Relaxed structures: YNiB2

A uniaxial stress strained YNiB2 along [100]. Positive strain is tensile. The atoms and the rest of the lattice relaxed, so that the only stress is the imposed one.

YNiB2 (Amm2), relaxed in r2SCAN+rVV10 (our DFT code):
{"group": "Amm2", "cell": {"a": 3.813, "b": 4.785, "c": 5.934}, "sites": [["B", "4e", 0.5, 0.1681, 0.2976], ["Ni", "2b", 0.5, 0, 0.6143], ["Y", "2a", 0, 0, 0.0011]]}

YNiB2 (Amm2), relaxed in SCAN+rVV10 (VASP):
{"group": "Amm2", "cell": {"a": 3.807, "b": 4.785, "c": 5.921}, "sites": [["B", "4e", 0.5, 0.1674, 0.2979], ["Ni", "2b", 0.5, 0, 0.6149], ["Y", "2a", 0, 0, 0.9998]]}

YNiB2 (Amm2), relaxed in HSEsol (our DFT code):
{"group": "Amm2", "cell": {"a": 3.79, "b": 4.754, "c": 5.892}, "sites": [["B", "4e", 0.5, 0.1685, 0.2975], ["Ni", "2b", 0.5, 0, 0.6138], ["Y", "2a", 0, 0, 0.0016]]}

YNiB2 (Amm2), relaxed in LDA (CP2K):
{"group": "Amm2", "cell": {"a": 3.734, "b": 4.735, "c": 5.827}, "sites": [["B", "4e", 0.5, 0.1688, 0.2973], ["Ni", "2b", 0.5, 0, 0.6134], ["Y", "2a", 0, 0, 0.0026]]}

YNiB2 (Amm2), +0.75% uniaxial strain along [100], relaxed in r2SCAN (our DFT code):
{"group": "Amm2", "cell": {"a": 3.857, "b": 4.783, "c": 5.94}, "sites": [["B", "4e", 0.5, 0.1683, 0.2973], ["Ni", "2b", 0.5, 0, 0.6143], ["Y", "2a", 0, 0, 0.0016]]}

YNiB2 (Amm2), +0.75% uniaxial strain along [100], relaxed in PBEsol (our DFT code):
{"group": "Amm2", "cell": {"a": 3.798, "b": 4.776, "c": 5.891}, "sites": [["B", "4e", 0.5, 0.1693, 0.2974], ["Ni", "2b", 0.5, 0, 0.6131], ["Y", "2a", 0, 0, 0.0025]]}

YNiB2 (Amm2), +0.75% uniaxial strain along [100], relaxed in r2SCAN+rVV10 (our DFT code):
{"group": "Amm2", "cell": {"a": 3.842, "b": 4.777, "c": 5.928}, "sites": [["B", "4e", 0.5, 0.1685, 0.2975], ["Ni", "2b", 0.5, 0, 0.6142], ["Y", "2a", 0, 0, 0.0014]]}

YNiB2 (Amm2), +0.75% uniaxial strain along [100], relaxed in SCAN+rVV10 (VASP):
{"group": "Amm2", "cell": {"a": 3.836, "b": 4.777, "c": 5.917}, "sites": [["B", "4e", 0.5, 0.1679, 0.2978], ["Ni", "2b", 0.5, 0, 0.6146], ["Y", "2a", 0, 0, 0.0003]]}

YNiB2 (Amm2), +0.75% uniaxial strain along [100], relaxed in HSEsol (our DFT code):
{"group": "Amm2", "cell": {"a": 3.819, "b": 4.749, "c": 5.883}, "sites": [["B", "4e", 0.5, 0.1688, 0.2974], ["Ni", "2b", 0.5, 0, 0.6139], ["Y", "2a", 0, 0, 0.0018]]}

YNiB2 (Amm2), +0.75% uniaxial strain along [100], relaxed in HSE06 (our DFT code):
{"group": "Amm2", "cell": {"a": 3.843, "b": 4.776, "c": 5.938}, "sites": [["B", "4e", 0.5, 0.1678, 0.2972], ["Ni", "2b", 0.5, 0, 0.6143], ["Y", "2a", 0, 0, 0.0019]]}

YNiB2 (Amm2), +1.5% uniaxial strain along [100], relaxed in r2SCAN (our DFT code):
{"group": "Amm2", "cell": {"a": 3.885, "b": 4.776, "c": 5.934}, "sites": [["B", "4e", 0.5, 0.1687, 0.2972], ["Ni", "2b", 0.5, 0, 0.6142], ["Y", "2a", 0, 0, 0.0019]]}

YNiB2 (Amm2), +1.5% uniaxial strain along [100], relaxed in PBEsol (our DFT code):
{"group": "Amm2", "cell": {"a": 3.826, "b": 4.77, "c": 5.884}, "sites": [["B", "4e", 0.5, 0.1696, 0.2973], ["Ni", "2b", 0.5, 0, 0.613], ["Y", "2a", 0, 0, 0.0028]]}

YNiB2 (Amm2), +1.5% uniaxial strain along [100], relaxed in r2SCAN+rVV10 (our DFT code):
{"group": "Amm2", "cell": {"a": 3.871, "b": 4.77, "c": 5.922}, "sites": [["B", "4e", 0.5, 0.1689, 0.2973], ["Ni", "2b", 0.5, 0, 0.6142], ["Y", "2a", 0, 0, 0.0016]]}

YNiB2 (Amm2), +1.5% uniaxial strain along [100], relaxed in SCAN+rVV10 (VASP):
{"group": "Amm2", "cell": {"a": 3.864, "b": 4.77, "c": 5.912}, "sites": [["B", "4e", 0.5, 0.1682, 0.2977], ["Ni", "2b", 0.5, 0, 0.6145], ["Y", "2a", 0, 0, 0.0006]]}

YNiB2 (Amm2), +1.5% uniaxial strain along [100], relaxed in HSEsol (our DFT code):
{"group": "Amm2", "cell": {"a": 3.848, "b": 4.744, "c": 5.875}, "sites": [["B", "4e", 0.5, 0.1692, 0.2972], ["Ni", "2b", 0.5, 0, 0.614], ["Y", "2a", 0, 0, 0.0021]]}

YNiB2 (Amm2), +1.5% uniaxial strain along [100], relaxed in HSE06 (our DFT code):
{"group": "Amm2", "cell": {"a": 3.872, "b": 4.771, "c": 5.93}, "sites": [["B", "4e", 0.5, 0.1682, 0.297], ["Ni", "2b", 0.5, 0, 0.6143], ["Y", "2a", 0, 0, 0.0021]]}

YNiB2 (Amm2), +2.25% uniaxial strain along [100], relaxed in r2SCAN (our DFT code):
{"group": "Amm2", "cell": {"a": 3.914, "b": 4.769, "c": 5.928}, "sites": [["B", "4e", 0.5, 0.169, 0.2971], ["Ni", "2b", 0.5, 0, 0.6142], ["Y", "2a", 0, 0, 0.0022]]}

YNiB2 (Amm2), +2.25% uniaxial strain along [100], relaxed in PBEsol (our DFT code):
{"group": "Amm2", "cell": {"a": 3.855, "b": 4.764, "c": 5.877}, "sites": [["B", "4e", 0.5, 0.1699, 0.2972], ["Ni", "2b", 0.5, 0, 0.613], ["Y", "2a", 0, 0, 0.0031]]}

YNiB2 (Amm2), +2.25% uniaxial strain along [100], relaxed in r2SCAN+rVV10 (our DFT code):
{"group": "Amm2", "cell": {"a": 3.899, "b": 4.763, "c": 5.917}, "sites": [["B", "4e", 0.5, 0.1693, 0.2972], ["Ni", "2b", 0.5, 0, 0.6142], ["Y", "2a", 0, 0, 0.0019]]}

YNiB2 (Amm2), +2.25% uniaxial strain along [100], relaxed in SCAN+rVV10 (VASP):
{"group": "Amm2", "cell": {"a": 3.893, "b": 4.762, "c": 5.907}, "sites": [["B", "4e", 0.5, 0.1686, 0.2976], ["Ni", "2b", 0.5, 0, 0.6145], ["Y", "2a", 0, 0, 0.0008]]}

YNiB2 (Amm2), +2.25% uniaxial strain along [100], relaxed in HSEsol (our DFT code):
{"group": "Amm2", "cell": {"a": 3.876, "b": 4.739, "c": 5.868}, "sites": [["B", "4e", 0.5, 0.1695, 0.2971], ["Ni", "2b", 0.5, 0, 0.614], ["Y", "2a", 0, 0, 0.0023]]}

YNiB2 (Amm2), +2.25% uniaxial strain along [100], relaxed in HSE06 (our DFT code):
{"group": "Amm2", "cell": {"a": 3.9, "b": 4.765, "c": 5.924}, "sites": [["B", "4e", 0.5, 0.1685, 0.2969], ["Ni", "2b", 0.5, 0, 0.6143], ["Y", "2a", 0, 0, 0.0023]]}

YNiB2 (Amm2), +2.25% uniaxial strain along [100], relaxed in LDA (CP2K):
{"group": "Amm2", "cell": {"a": 3.818, "b": 4.718, "c": 5.806}, "sites": [["B", "4e", 0.5, 0.1697, 0.2969], ["Ni", "2b", 0.5, 0, 0.6133], ["Y", "2a", 0, 0, 0.0033]]}

YNiB2 (Amm2), +2.25% uniaxial strain along [100], other dimensions held, relaxed in r2SCAN (our DFT code):
{"group": "Amm2", "cell": {"a": 3.914, "b": 4.792, "c": 5.944}, "sites": [["B", "4e", 0.5, 0.1685, 0.297], ["Ni", "2b", 0.5, 0, 0.6146], ["Y", "2a", 0, 0, 0.0019]]}

YNiB2 (Amm2), +2.25% uniaxial strain along [100], other dimensions held, relaxed in PBEsol (our DFT code):
{"group": "Amm2", "cell": {"a": 3.855, "b": 4.783, "c": 5.898}, "sites": [["B", "4e", 0.5, 0.1695, 0.2972], ["Ni", "2b", 0.5, 0, 0.6133], ["Y", "2a", 0, 0, 0.0028]]}

YNiB2 (Amm2), +2.25% uniaxial strain along [100], other dimensions held, relaxed in r2SCAN+rVV10 (our DFT code):
{"group": "Amm2", "cell": {"a": 3.899, "b": 4.785, "c": 5.934}, "sites": [["B", "4e", 0.5, 0.1687, 0.2972], ["Ni", "2b", 0.5, 0, 0.6145], ["Y", "2a", 0, 0, 0.0016]]}

YNiB2 (Amm2), +2.25% uniaxial strain along [100], other dimensions held, relaxed in SCAN+rVV10 (VASP):
{"group": "Amm2", "cell": {"a": 3.893, "b": 4.785, "c": 5.922}, "sites": [["B", "4e", 0.5, 0.168, 0.2976], ["Ni", "2b", 0.5, 0, 0.6152], ["Y", "2a", 0, 0, 0.0002]]}

YNiB2 (Amm2), +2.25% uniaxial strain along [100], other dimensions held, relaxed in HSEsol (our DFT code):
{"group": "Amm2", "cell": {"a": 3.876, "b": 4.753, "c": 5.893}, "sites": [["B", "4e", 0.5, 0.1692, 0.2971], ["Ni", "2b", 0.5, 0, 0.6141], ["Y", "2a", 0, 0, 0.0021]]}

YNiB2 (Amm2), +2.25% uniaxial strain along [100], other dimensions held, relaxed in HSE06 (our DFT code):
{"group": "Amm2", "cell": {"a": 3.9, "b": 4.781, "c": 5.946}, "sites": [["B", "4e", 0.5, 0.1681, 0.2969], ["Ni", "2b", 0.5, 0, 0.6145], ["Y", "2a", 0, 0, 0.0022]]}
